Relaxed structures: In2SeS

A second layer was laid on a sheet of In2SeS, in different stackings. The atoms and the in-plane lattice relaxed, and the threefold axis kept the layers from sliding.

A sheet of In2SeS, relaxed in r2SCAN+D3(BJ) (VASP):
4
Lattice="3.9387 0 0 -1.9693 3.411 0 0 0 18.2971" pbc="T T F"
S 0 2.274 6.527
In 0 0 7.66
In 0 0 10.45
Se 0 2.274 11.765

A sheet of In2SeS, relaxed in rev-vdW-DF2 (Quantum ESPRESSO):
4
Lattice="3.9599 0 0 -1.9799 3.4294 0 0 0 18.2971" pbc="T T F"
S 0 2.286 6.503
In 0 0 7.654
In 0 0 10.455
Se 0 2.286 11.79

A sheet of In2SeS, relaxed in LDA (GPAW):
4
Lattice="3.8698 0 0 -1.9349 3.3513 0 0 0 18.2971" pbc="T T F"
S 0 2.234 6.55
In 0 0 7.69
In 0 0 10.422
Se 0 2.234 11.74

A sheet of In2SeS, two layers, parallel, S over In, relaxed in r2SCAN+D3(BJ) (VASP):
8
Lattice="3.9415 0 0 -1.9708 3.4135 0 0 0 26.4972" pbc="T T F"
S 0 0 6.474
In 1.971 1.138 7.605
In 1.971 1.138 10.395
Se 0 0 11.705
S 1.971 1.138 14.793
In 0 2.276 15.92
In 0 2.276 18.71
Se 1.971 1.138 20.023

A sheet of In2SeS, two layers, parallel, S over In, relaxed in rev-vdW-DF2 (Quantum ESPRESSO):
8
Lattice="3.9651 0 0 -1.9826 3.4339 0 0 0 26.4972" pbc="T T F"
S 0 0 6.471
In 1.983 1.145 7.618
In 1.983 1.145 10.421
Se 0 0 11.754
S 1.983 1.145 14.743
In 0 2.289 15.893
In 0 2.289 18.695
Se 1.983 1.145 20.028

A sheet of In2SeS, two layers, parallel, S over In, relaxed in LDA (GPAW):
8
Lattice="3.8777 0 0 -1.9389 3.3582 0 0 0 26.4972" pbc="T T F"
S 0 0 6.649
In 1.939 1.119 7.784
In 1.939 1.119 10.518
Se 0 0 11.834
S 1.939 1.119 14.66
In 0 2.239 15.8
In 0 2.239 18.533
Se 1.939 1.119 19.847

A sheet of In2SeS, two layers, parallel, S over Se, relaxed in r2SCAN+D3(BJ) (VASP):
8
Lattice="3.936 0 0 -1.968 3.4087 0 0 0 27.1972" pbc="T T F"
S 0 0 6.453
In 1.968 1.136 7.587
In 1.968 1.136 10.377
Se 0 0 11.694
S 0 0 15.505
In 1.968 1.136 16.638
In 1.968 1.136 19.427
Se 0 0 20.743

A sheet of In2SeS, two layers, parallel, S over Se, relaxed in rev-vdW-DF2 (Quantum ESPRESSO):
8
Lattice="3.9578 0 0 -1.9789 3.4275 0 0 0 27.1972" pbc="T T F"
S 0 0 6.434
In 1.979 1.143 7.586
In 1.979 1.143 10.388
Se 0 0 11.728
S 0 0 15.471
In 1.979 1.143 16.626
In 1.979 1.143 19.427
Se 0 0 20.763

A sheet of In2SeS, two layers, parallel, S over Se, relaxed in LDA (GPAW):
8
Lattice="3.8693 0 0 -1.9346 3.3509 0 0 0 27.1972" pbc="T T F"
S 0 0 6.572
In 1.935 1.117 7.713
In 1.935 1.117 10.445
Se 0 0 11.767
S 0 0 15.429
In 1.935 1.117 16.572
In 1.935 1.117 19.304
Se 0 0 20.622

A sheet of In2SeS, two layers, parallel, S over a hollow, relaxed in r2SCAN+D3(BJ) (VASP):
8
Lattice="3.9425 0 0 -1.9712 3.4143 0 0 0 26.4972" pbc="T T F"
S 0 0 6.474
In 1.971 1.138 7.604
In 1.971 1.138 10.394
Se 0 0 11.702
S 0 2.276 14.795
In 0 0 15.921
In 0 0 18.71
Se 0 2.276 20.023

A sheet of In2SeS, two layers, parallel, S over a hollow, relaxed in rev-vdW-DF2 (Quantum ESPRESSO):
8
Lattice="3.9671 0 0 -1.9835 3.4356 0 0 0 26.4972" pbc="T T F"
S 0 0 6.474
In 1.984 1.145 7.621
In 1.984 1.145 10.423
Se 0 0 11.753
S 0 2.29 14.744
In 0 0 15.891
In 0 0 18.692
Se 0 2.29 20.025

A sheet of In2SeS, two layers, parallel, S over a hollow, relaxed in LDA (GPAW):
8
Lattice="3.8794 0 0 -1.9397 3.3597 0 0 0 26.4972" pbc="T T F"
S 0 0 6.641
In 1.94 1.12 7.776
In 1.94 1.12 10.509
Se 0 0 11.822
S 0 2.24 14.67
In 0 0 15.808
In 0 0 18.542
Se 0 2.24 19.854

A sheet of In2SeS, two layers, turned 180°, S over Se, relaxed in r2SCAN+D3(BJ) (VASP):
8
Lattice="3.9356 0 0 -1.9678 3.4083 0 0 0 27.1972" pbc="T T F"
S 0 0 6.453
In 1.968 1.136 7.587
In 1.968 1.136 10.378
Se 0 0 11.694
S 0 0 15.504
In 0 2.272 16.638
In 0 2.272 19.427
Se 0 0 20.743

A sheet of In2SeS, two layers, turned 180°, S over Se, relaxed in rev-vdW-DF2 (Quantum ESPRESSO):
8
Lattice="3.9587 0 0 -1.9794 3.4284 0 0 0 27.1972" pbc="T T F"
S 0 0 6.43
In 1.979 1.143 7.581
In 1.979 1.143 10.384
Se 0 0 11.723
S 0 0 15.476
In 0 2.286 16.63
In 0 2.286 19.432
Se 0 0 20.768

A sheet of In2SeS, two layers, turned 180°, S over Se, relaxed in LDA (GPAW):
8
Lattice="3.8699 0 0 -1.935 3.3515 0 0 0 27.1972" pbc="T T F"
S 0 0 6.576
In 1.935 1.117 7.716
In 1.935 1.117 10.449
Se 0 0 11.771
S 0 0 15.424
In 0 2.234 16.568
In 0 2.234 19.3
Se 0 0 20.618
